Relaxed structures: PbSiCSe

In PbSiCSe at 2 GPa, every Si atom was replaced by Ge or Sn. Each began in the structure of PbSiCSe, and the atoms and the lattice relaxed at 2 GPa within its symmetry.

PbGeCSe (R3m), at 2 GPa, relaxed in r2SCAN (our DFT code):
{"group": "R3m", "cell": {"a": 3.698, "c": 24.071}, "sites": [["C", "3a", 0, 0, 0.4783], ["Ge", "3a", 0, 0, 0.4028], ["Pb", "3a", 0, 0, 0.8546], ["Se", "3a", 0, 0, 0.0142]]}

PbGeCSe (R3m), at 2 GPa, relaxed in PBE (GPAW):
{"group": "R3m", "cell": {"a": 3.744, "c": 23.964}, "sites": [["C", "3a", 0, 0, 0.5202], ["Ge", "3a", 0, 0, 0.5977], ["Pb", "3a", 0, 0, 0.145], ["Se", "3a", 0, 0, 0.987]]}

PbSnCSe (R3m), at 2 GPa, relaxed in r2SCAN (our DFT code):
{"group": "R3m", "cell": {"a": 3.823, "c": 24.706}, "sites": [["C", "3a", 0, 0, 0.4844], ["Pb", "3a", 0, 0, 0.8567], ["Se", "3a", 0, 0, 0.0073], ["Sn", "3a", 0, 0, 0.4017]]}

PbSnCSe (R3m), at 2 GPa, relaxed in PBE (GPAW):
{"group": "R3m", "cell": {"a": 3.86, "c": 24.52}, "sites": [["C", "3a", 0, 0, 0.4856], ["Pb", "3a", 0, 0, 0.8572], ["Se", "3a", 0, 0, 0.0058], ["Sn", "3a", 0, 0, 0.4014]]}
